IrCo2Ni (Cmmm)

The starting structure is that of Co (Fm-3m), with 1/4 of the Co replaced by Ir and 1/4 of the Co replaced by Ni in one ordered arrangement.

How was it computed?
Structure relaxed by PBEsol in the program VASP. Relaxed separately: the machine-learned potential SevenNet-0.

Computing times, on virtual CPUs of a shared server
Method | k-points | One run
PBEsol (VASP) | 9×9×14 | 4.3 min on 1 CPU
r2SCAN (VASP) | 9×9×14 | 4.5 min on 4 CPUs
SevenNet-0 | n/a | under 1 s on 1 CPU
One run is the wall time to compute the 4-atom cell from scratch, at fixed geometry with those k-points, plus any analysis of its bands, orbitals and charges, which differs between methods.

The plasma energy is the unscreened one, from the bands' slopes on the Fermi surface, which was sampled on a fine grid of its own, and not on the k-mesh. It is not the plasmon's energy, which is shifted by transitions between bands. Among metals that have been measured, Drude fits to optical data mostly come within 10% of such values for simple and noble metals. They are up to about 40% lower for transition metals and their compounds, and lower still for strongly correlated ones. The mean over directions is a root mean square. Spin-orbit coupling can matter with Ir: in tests on metals with 5d elements, it lowered the plasma energy by 5% typically and 17% at most. Bulk IrCo2Ni was computed with parallel spins. At its relaxed geometry under PBEsol, the lower of two antiparallel starts ends about 45 meV per magnetic atom higher, and no other order was tried.

Where are the atoms?
The crystal is orthorhombic (Cmmm). Its primitive cell in extended XYZ format, in Å:
4
Lattice="2.5266 -3.5506 0 2.5266 3.5506 0 0 0 2.556" pbc="T T T"
Co 1.263 -1.775 1.278
Co 1.263 1.775 1.278
Ni 0 0 0
Ir 2.527 0 0

What does the calculation predict?
Property | Method and value
Formation energy (eV/atom) | PBEsol gives 0.033, SevenNet-0 gives 0.034
Spin moment per atom (μB) | PBEsol gives 0.97
Volume per atom (Å³) | PBEsol gives 11.47, SevenNet-0 gives 11.59
Drude plasma energy (mean over directions), in eV | PBEsol gives 6.35

It has no band gap in PBEsol. r2SCAN in the program VASP disagrees on the spin moment per atom, giving 1.23 μB.

What is known of its stability?
At 0 K, SevenNet-0 finds no imaginary vibration in a supercell of 64 atoms. In PBEsol it is unstable against its elements.